Triclinic Zr3GeP from first principles

This crystal was built from Zr3GeN (Cmcm) by replacing N by P, then rearranging the P and Ge atoms into a pattern of space group P-1.

Method
Structure relaxed by r2SCAN in our DFT code. Also run on that structure: the hybrid HSE06 (our DFT code). Relaxed separately: PBEsol (our DFT code).

Computing times, on virtual CPUs of a shared AMD EPYC server
Method | k-points | One run
r2SCAN (our DFT code) | 6×5×5 | 3.3 min on 4 CPUs
r2SCAN (GPAW) | 6×5×5 | not given
PBEsol (our DFT code) | 6×5×5 | 2 min on 2 CPUs
r2SCAN+rVV10 (our DFT code) | 6×5×5 | 3 min on 4 CPUs
HSE06 (our DFT code) | 6×5×5 | 3.5 min on 16 CPUs
One run is the wall time to compute the 20-atom cell from scratch, at fixed geometry with those k-points, plus any analysis of its bands, orbitals and charges, which differs between methods.

A machine-learned potential finds that this structure, once disturbed, distorts and gains at least 114 meV per atom. The formation energy's elemental references include orthorhombic P. HSE06 tends to make a metal's bands too wide and its moments too large, so a GGA is often nearer to measurement. The density of states is a broadened average over interpolated bands, and can be 20% or more from the value at the Fermi level itself.

Structure
data_Zr3GeP
_symmetry_space_group_name_H-M 'P-1'
_symmetry_Int_Tables_number 2
_cell_length_a 5.927
_cell_length_b 7.461
_cell_length_c 10.308
_cell_angle_alpha 68.8
_cell_angle_beta 83.18
_cell_angle_gamma 71.67
loop_
_atom_site_label
_atom_site_fract_x
_atom_site_fract_y
_atom_site_fract_z
P1 0.9946 0.2513 0.0012
Ge1 0 0 0.5
Ge2 0 0.5 0.5
P2 0.5145 0.0046 0.2302
Ge3 0.5089 0.5065 0.2363
Zr1 0.1345 0.3303 0.7564
Zr2 0.8528 0.1571 0.2448
Zr3 0.291 0.9019 0.0599
Zr4 0.29 0.392 0.0616
Zr5 0.3009 0.212 0.4167
Zr6 0.3054 0.7173 0.4218

Properties
Formation energy (eV/atom): r2SCAN gives −0.964, PBEsol gives −0.933
Volume per atom (Å³): r2SCAN gives 20.17, PBEsol gives 19.45
Density of states within 0.4 eV of E_F (states/eV per atom): r2SCAN gives 0.53, HSE06 gives 0.44, PBEsol gives 0.54

It has no band gap in r2SCAN, and the states at the Fermi level are mainly Zr d. It has none in HSE06 either.

Stability
At 0 K, the machine-learned potential PET-OMAD-S finds no imaginary vibration in a supercell of 80 atoms. In r2SCAN another ordering, of space group Cmcm, lies 107 meV/atom lower.